Crystal record: HfPd3Si5 (Imm2)

This crystal was modelled from TaNi3Si5 (Imm2; itself made from NiSi2 by substitution) by replacing Ni by Pd, then replacing Ta by Hf.

VASP relaxed the cell in r2SCAN, with PBE PAW potentials (Si, Pd, Hf_pv), a 450 eV cutoff, Gaussian smearing of 0.1 eV. That geometry also served for the hybrid HSE06 (VASP). A copy was also relaxed with PBEsol (VASP) and the machine-learned potential MACE-MPA-0.

Computing times, on virtual CPUs of a shared Intel Xeon server
Method | k-points | One run
r2SCAN (VASP) | 8×8×8 | not given
r2SCAN (GPAW) | 8×8×8 | 11 min on 8 CPUs
PBEsol (VASP) | 8×8×8 | not given
LAK (VASP) | 8×8×8 | not given
mBEEF (VASP) | 8×8×8 | not given
HSE06 (VASP) | 8×8×8 | not given
MACE-MPA-0 | n/a | under 1 s on 1 CPU
One run is the wall time to compute the 9-atom cell from scratch, at fixed geometry with those k-points, plus any analysis of its bands, orbitals and charges, which differs between methods. HSE06 (VASP) takes its exact exchange from every second k-point along each axis.

HSE06 tends to make a metal's bands too wide and its moments too large, so a GGA is often nearer to measurement. The density of states is a broadened average over interpolated bands, and can be 20% or more from the value at the Fermi level itself.

Formation energy (eV/atom): r2SCAN gives −0.270, PBEsol gives −0.366, MACE-MPA-0 gives −0.338
Volume per atom (Å³): r2SCAN gives 16.91, PBEsol gives 16.72, MACE-MPA-0 gives 17.26
Density of states at E_F (states/eV per atom): r2SCAN gives 0.31, HSE06 gives 0.24, PBEsol gives 0.37

It has no band gap in r2SCAN. It has none in HSE06 either.

At 0 K, MACE-MPA-0 finds almost no stiffness against one strain.

data_HfPd3Si5
_symmetry_space_group_name_H-M 'Imm2'
_symmetry_Int_Tables_number 44
_cell_length_a 4.129
_cell_length_b 12.515
_cell_length_c 5.89
_cell_angle_alpha 90
_cell_angle_beta 90
_cell_angle_gamma 90
loop_
_atom_site_label
_atom_site_fract_x
_atom_site_fract_y
_atom_site_fract_z
Si1 0 0.3352 0.2571
Si2 0 0.331 0.7522
Si3 0 0 0.2402
Pd1 0 0.1732 0.0083
Pd2 0.5 0 0.4775
Hf1 0 0 0.7471